Relaxed structures: TiO2

Shear strain was applied to TiO2 between [1-100] and [11-20]. The strain is the decrease of the right angle between them, in hundredths of a radian. Only the atoms relaxed in the strained cells.

TiO2 (P6222), +1.5% shear strain between [1-100] and [11-20], relaxed in PBEsol (VASP):
{"group": "P2", "cell": {"a": 5.676, "b": 6.275, "c": 5.713, "beta": 119.35}, "sites": [["O", "2e", 0.2122, 0.4997, 0.7871], ["O", "2e", 0.2131, 0.833, 0.4256], ["O", "2e", 0.4253, 0.1673, 0.2133], ["Ti", "1b", 0, 0.6647, 0.5], ["Ti", "1c", 0.5, 0.3343, 0], ["Ti", "1d", 0.5, 0.001, 0.5]]}

TiO2 (P6222), +3% shear strain between [1-100] and [11-20], relaxed in PBEsol (VASP):
{"group": "P2", "cell": {"a": 5.639, "b": 6.275, "c": 5.714, "beta": 118.71}, "sites": [["O", "2e", 0.2119, 0.4994, 0.7869], ["O", "2e", 0.2135, 0.8326, 0.4257], ["O", "2e", 0.4254, 0.168, 0.2139], ["Ti", "1b", 0, 0.6627, 0.5], ["Ti", "1c", 0.5, 0.3354, 0], ["Ti", "1d", 0.5, 0.002, 0.5]]}

TiO2 (P6222), +4.5% shear strain between [1-100] and [11-20], relaxed in PBEsol (VASP):
{"group": "P2", "cell": {"a": 5.602, "b": 6.275, "c": 5.714, "beta": 118.05}, "sites": [["O", "2e", 0.2114, 0.4991, 0.7868], ["O", "2e", 0.214, 0.8322, 0.426], ["O", "2e", 0.4253, 0.1687, 0.2145], ["Ti", "1b", 0, 0.6607, 0.5], ["Ti", "1c", 0.5, 0.3364, 0], ["Ti", "1d", 0.5, 0.003, 0.5]]}
